Trigonal P2WO8 from first principles

The starting structure is a calculated one from the Alexandria database (agm005938398).

How was it computed?
We optimised the atoms and lattice with plane-wave r2SCAN+rVV10 in our DFT code, keeping the symmetry. We then ran the hybrid HSE06 (VASP) and TASK (VASP) on the result. For comparison we relaxed it with rVV10 (our DFT code).

Computing times, on virtual CPUs of a shared AMD EPYC server
Method | k-points | One run
r2SCAN+rVV10 (our DFT code) | 5×5×4 | 16 s on 1 CPU
r2SCAN+rVV10 (VASP) | 5×5×4 | not given
rVV10 (our DFT code) | 5×5×4 | 11 s on 1 CPU
r2SCAN (our DFT code) | 5×5×4 | 19 s on 1 CPU
TASK (VASP) | 5×5×4 | not given
HSEsol (our DFT code) | 3×3×3 | 39 s on 1 CPU
HSE06 (VASP) | 3×3×3 | not given
One run is the wall time to compute the 11-atom cell from scratch, at fixed geometry with those k-points, plus any analysis of its bands, orbitals and charges, which differs between methods. Semilocal runs correct the energies, forces and stresses of HSEsol (our DFT code) and HSE06 (VASP) for a coarse k-mesh, and a single run's time leaves them out.

Spin-orbit coupling is left out of the properties listed below, though the crystal holds W. The formation energy's elemental references include orthorhombic P. TASK is a meta-GGA for band gaps, whose exchange depends strongly on the kinetic energy density, with LDA correlation. The HSE06 k-mesh is coarse, which can put its gap about 0.05 eV off.

What does the calculation predict?
Band gap (eV): r2SCAN+rVV10 gives 2.14, HSE06 gives 3.09, rVV10 gives 1.76, TASK gives 2.51
Formation energy (eV/atom): r2SCAN+rVV10 gives −2.245, rVV10 gives −2.144
Volume per atom (Å³): r2SCAN+rVV10 gives 11.75, rVV10 gives 12.25
Bulk modulus (GPa): rVV10 gives 80
Harmonic-mean electron mass (m_e): r2SCAN+rVV10 gives 0.681, HSE06 gives 0.681, rVV10 gives 0.662, TASK gives 0.739
Shear modulus (GPa): rVV10 gives 60
Highest TO phonon at Γ (cm⁻¹): rVV10 gives 1246

In r2SCAN+rVV10 the gap is nearly direct; the valence edge is mainly O p; the conduction edge is mainly W d.

What is known of its stability?
At 0 K, rVV10 finds no imaginary vibration at the zone centre.

Where are the atoms?
{"space_group": "P-3m1 (No. 164)", "abc_angstrom": [5.133, 5.133, 5.663], "angles": [90, 90, 120], "sites": [["O", "2d", 0.6667, 0.3333, 0.4349], ["O", "6i", 0.1738, 0.3476, 0.1909], ["P", "2d", 0.3333, 0.6667, 0.3075], ["W", "1a", 0, 0, 0]]}

P has 4 O at 1.46 to 1.56 Å; W has 6 O at 1.89 Å.